Relaxed structures: MgZnF4

Biaxial strain was applied to MgZnF4 in the (001) plane. Positive strain is tensile. The atoms and the rest of the lattice relaxed, so that the only stress is the imposed one.

MgZnF4 (P-421m), +3% biaxial strain in the (001) plane, relaxed in PBE (VASP):
{"group": "P-42_1m", "cell": {"a": 4.886, "c": 6.142}, "sites": [["F", "4e", 0.1928, 0.6928, 0.1308], ["F", "4e", 0.1976, 0.6976, 0.6191], ["Mg", "2c", 0, 0.5, 0.3768], ["Zn", "2c", 0, 0.5, 0.8733]]}

MgZnF4 (P-421m), +3% biaxial strain in the (001) plane, other dimensions held, relaxed in PBE (VASP):
{"group": "P-42_1m", "cell": {"a": 4.886, "c": 6.272}, "sites": [["F", "4e", 0.1919, 0.6919, 0.1306], ["F", "4e", 0.1963, 0.6963, 0.6193], ["Mg", "2c", 0, 0.5, 0.3768], ["Zn", "2c", 0, 0.5, 0.8734]]}
